Triclinic C9H7Bi3 from first principles

This crystal was modelled from C9H7N3 (P-1) by replacing N by As, then replacing As by Bi.

Method
We optimised the atoms and lattice with plane-wave rVV10 in our DFT code, keeping the symmetry.

Computing times, on virtual CPUs of a shared AMD EPYC server
Method | k-points | One run
rVV10 (our DFT code) | 8×4×3 | 2.1 min on 2 CPUs
r2SCAN+D3(BJ) (VASP) | 8×4×3 | not given
HSE06+D3(BJ) (our DFT code) | 8×4×3 | 3.4 min on 12 CPUs
One run is the wall time to compute the 38-atom cell from scratch, at fixed geometry with those k-points, plus any analysis of its bands, orbitals and charges, which differs between methods.

An atom moved by 0.8 Å as the cell relaxed, so its bonds may not be those that it was built with. The formation energy's elemental references include diamond-cubic C. The density of states is a broadened average over interpolated bands, and can be 20% or more from the value at the Fermi level itself.

Structure
The crystal is triclinic, P-1 (No. 2), with a = 3.758 Å, b = 9.892 Å, c = 14.554 Å, α = 74.7°, β = 83.4°, γ = 79.2°. Its sites are H 2i (0.692, 0.063, 0.1307), 2i (0.208, 0.121, 0.8753), 2i (0.377, 0.989, 0.0823), 2i (0.380, 0.123, 0.5414), 2i (0.215, 0.389, 0.5045), 2i (0.277, 0.519, 0.6243), 2i (0.318, 0.683, 0.1346); C 2i (0.420, 0.033, 0.8647), 2i (0.414, 0.183, 0.5918), 2i (0.340, 0.328, 0.5706), 2i (0.403, 0.405, 0.6373), 2i (0.420, 0.660, 0.2818), 2i (0.383, 0.606, 0.2025), 2i (0.439, 0.466, 0.2016), 2i (0.496, 0.366, 0.1433), 2i (0.499, 0.318, 0.2532); Bi 2i (0.230, 0.901, 0.2815), 2i (0.051, 0.341, 0.0474), 2i (0.007, 0.219, 0.3473).

Properties
Property | rVV10
Formation energy (eV/atom) | 0.372
Volume per atom (Å³) | 13.46
Density of states within 0.4 eV of E_F (states/eV per atom) | 0.14

It has no band gap in rVV10, and the states at the Fermi level are mainly Bi p and C p. It has none in HSE06+D3(BJ) either.

Stability
In rVV10 it is unstable against its elements.